Relaxed structures: InGaSeTe

A uniaxial stress strained InGaSeTe along [11-20]. Positive strain is tensile. Indices refer to the conventional cell of the ordered crystal (P-6m2). The atoms and the rest of the lattice relaxed, so that the only stress is the imposed one.

InGaSeTe (P-6m2), +1.2% uniaxial strain along [11-20], relaxed in PBE+D3(BJ) (GPAW):
{"group": "Amm2", "cell": {"a": 16.634, "b": 4.095, "c": 6.988}, "sites": [["Ga", "4c", 0.0742, 0, 0.0006], ["In", "4c", 0.417, 0, 0.3334], ["Se", "4c", 0.1366, 0, 0.335], ["Te", "4c", 0.3252, 0, 0.9977]]}

InGaSeTe (P-6m2), +2.4% uniaxial strain along [11-20], relaxed in PBE+D3(BJ) (GPAW):
{"group": "Amm2", "cell": {"a": 16.584, "b": 4.144, "c": 6.965}, "sites": [["Ga", "4c", 0.0745, 0, 0.0012], ["In", "4c", 0.4167, 0, "1/3"], ["Se", "4c", 0.1365, 0, 0.3368], ["Te", "4c", 0.3253, 0, 0.9954]]}

InGaSeTe (P-6m2), +3.6% uniaxial strain along [11-20], relaxed in PBE+D3(BJ) (GPAW):
{"group": "Amm2", "cell": {"a": 16.533, "b": 4.192, "c": 6.944}, "sites": [["Ga", "4c", 0.0747, 0, 0.0047], ["In", "4c", 0.4164, 0, 0.3304], ["Se", "4c", 0.1363, 0, 0.3413], ["Te", "4c", 0.3253, 0, 0.9903]]}

InGaSeTe (P-6m2), +3.6% uniaxial strain along [11-20], other dimensions held, relaxed in PBE+D3(BJ) (GPAW):
{"group": "Amm2", "cell": {"a": 16.683, "b": 4.192, "c": 7.009}, "sites": [["Ga", "4c", 0.0743, 0, 0.004], ["In", "4c", 0.4169, 0, 0.3308], ["Se", "4c", 0.1351, 0, 0.3396], ["Te", "4c", 0.327, 0, 0.9923]]}
